Orthorhombic MgAl3B8 from first principles

MgAl3B8 was built from MgAl3B8 (Pmmm; itself made from AlB2 by substitution) by rearranging the Mg and Al atoms into a pattern of space group Fmmm.

The DFT code relaxed the cell in PBEsol, with the DFT code's soft PAW datasets, plane waves to 420 eV, Gaussian smearing of 0.1 eV. A copy was also relaxed with the machine-learned potential PET-OMat-S.

Computing times, on virtual CPUs of a shared Intel Xeon (Granite Rapids) server
Method | k-points | One run
PBEsol | 6×6×6 | 2 min on 1 CPU
r2SCAN | 6×6×6 | 63 s on 1 CPU
PET-OMat-S | n/a | under 1 s on 1 CPU
One run is the wall time to compute the 24-atom cell from scratch, at fixed geometry with those k-points, plus any analysis of its bands, orbitals and charges, which differs between methods.

The density of states is a broadened average over interpolated bands, and can be 20% or more from the value at the Fermi level itself. The k-mesh alone can make changes of about 3% in the density of states, so its trend here is hardly resolved.

{"space_group": "Fmmm (No. 69)", "abc_angstrom": [6.554, 10.435, 12.066], "angles": [90, 90, 90], "sites": [["B", "32p", 0.2523, 0.1672, 0.125], ["B", "16k", 0.25, 0.0841, 0.25], ["B", "16o", 0.2563, 0.084, 0], ["Mg", "8i", 0, 0, 0.1237], ["Al", "8i", 0, 0, 0.3735], ["Al", "8c", 0, 0.25, 0.25], ["Al", "8h", 0, 0.2479, 0]]}

Method | Formation energy (eV/atom) | Volume per atom (Å³) | Bulk modulus (GPa) | Density of states within 0.4 eV of E_F (states/eV per atom)
PBEsol | −0.116 | 8.60 | n/a | 0.11
PET-OMat-S | −0.074 | 8.72 | 182 | n/a

It has no band gap in PBEsol, and the states at the Fermi level are mainly B p and Al s.

At 0 K, PET-OMat-S finds no imaginary vibration at the zone centre. In PBEsol another ordering, of space group Pmmm, lies 4 meV/atom lower.